Crystal record: Zr2Ta2Ge3 (C2/m)

Zr2Ta2Ge3 was built from Zr2Ti2C3 (C2/m) by replacing C by Ge, then replacing Ti by Ta.

VASP relaxed the cell in r2SCAN, with PBE PAW potentials (Ge_d, Zr_sv, Ta_pv), a 500 eV cutoff, Gaussian smearing of 0.1 eV. A copy was also relaxed with PBEsol (Quantum ESPRESSO) and the machine-learned potential PET-OMAD-S.

Computing times, on virtual CPUs of a shared Intel Xeon server
Method | k-points | One run
r2SCAN (VASP) | 11×11×7 | not given
r2SCAN (GPAW) | 11×11×7 | 11 min on 8 CPUs
PBEsol (Quantum ESPRESSO) | 11×11×7 | not given
r2SCAN-L (VASP) | 11×11×7 | not given
SCAN (GPAW) | 11×11×7 | 11 min on 8 CPUs
PET-OMAD-S | n/a | under 1 s on 1 CPU
One run is the wall time to compute the 7-atom cell from scratch, at fixed geometry with those k-points, plus any analysis of its bands, orbitals and charges, which differs between methods.

The cell's proportions changed by 43% as it relaxed. The density of states is a broadened average over interpolated bands, and can be 20% or more from the value at the Fermi level itself.

Property | r2SCAN | PBEsol | PET-OMAD-S
Formation energy (eV/atom) | −0.426 | −0.450 | −0.455
Volume per atom (Å³) | 18.32 | 17.86 | 17.86
Bulk modulus (GPa) | n/a | n/a | 143
Density of states at E_F (states/eV per atom) | 0.39 | 0.44 | n/a

It has no band gap in r2SCAN, and the states at the Fermi level are mainly Zr d and Ta d. Local-orbital LDA in the program SIESTA has no result, as it relaxes the parent to another structure.

At 0 K, PET-OMAD-S finds no imaginary vibration in a supercell of 56 atoms.

The crystal is monoclinic (C2/m). Its primitive cell in extended XYZ format, in Å:
7
Lattice="-1.832 -1.8397 -4.9601 -1.832 1.8397 -4.9601 7.1223 0 0.2629" pbc="T T T"
Ge 0 0 0
Ge 4.59 0 -2.89
Ge -1.132 0 -6.768
Ta 2.545 0 -1.203
Ta 0.913 0 -8.455
Zr 0.199 0 -3.819
Zr 3.259 0 -5.839